Computed properties of PdPt2TeS4Se (P1)

This crystal was modelled from Pt3TeS4Se (R3; itself made from PtS2 by substitution) by replacing 33.3% of the Pt by Pd in an ordered pattern.

Our DFT code relaxed the cell in r2SCAN+D3(BJ), with our DFT code's soft PAW datasets, plane waves to 500 eV, Gaussian smearing of 0.1 eV. That geometry also served for SOGGA (VASP). A copy was also relaxed with rVV10 (our DFT code).

Computing times, on virtual CPUs of a shared AMD EPYC server
Method | k-points | One run
r2SCAN+D3(BJ) (our DFT code) | 6×6×6 | 3.4 min on 1 CPU
rVV10 (our DFT code) | 6×6×6 | 2.3 min on 1 CPU
SOGGA (VASP) | 6×6×6 | not given
r2SCAN+rVV10 (VASP) | 6×6×6 | not given
HSE06+D3(BJ) (VASP) | 3×3×3 | not given
One run is the wall time to compute the 9-atom cell from scratch, at fixed geometry with those k-points, plus any analysis of its bands, orbitals and charges, which differs between methods.

The formation energy's elemental references include the S8 molecule. SOGGA is a GGA for solids, which keeps the gradient expansion to second order. The density of states is a broadened average over interpolated bands, and can be 20% or more from the value at the Fermi level itself.

The crystal is triclinic, P1 (No. 1), with a = 6.234 Å, b = 6.235 Å, c = 6.250 Å, α = 61.1°, β = 61.1°, γ = 61.2°. Its sites are S (0.075, 0.743, 0.427), (0.747, 0.430, 0.070), (0.926, 0.924, 0.926), (0.425, 0.075, 0.747); Se (0.248, 0.248, 0.249); Te (0.570, 0.573, 0.572); Pd (0.674, 0.008, 0.328); Pt (0.328, 0.673, 0.008), (0.007, 0.326, 0.673).

Formation energy (eV/atom): r2SCAN+D3(BJ) gives −0.412, rVV10 gives −0.363
Volume per atom (Å³): r2SCAN+D3(BJ) gives 19.56, rVV10 gives 20.47
Bulk modulus (GPa): rVV10 gives 54
Density of states within 0.4 eV of E_F (states/eV per atom): r2SCAN+D3(BJ) gives 0.26, rVV10 gives 0.33, SOGGA gives 0.31
Shear modulus (GPa): rVV10 gives 31

It has no band gap in r2SCAN+D3(BJ).

At 0 K, r2SCAN+D3(BJ) finds no imaginary vibration at the zone centre. Its r2SCAN+D3(BJ) energy of mixing from Pt3TeS4Se and Pd3TeS4Se in the R3 structure is +4 meV/atom.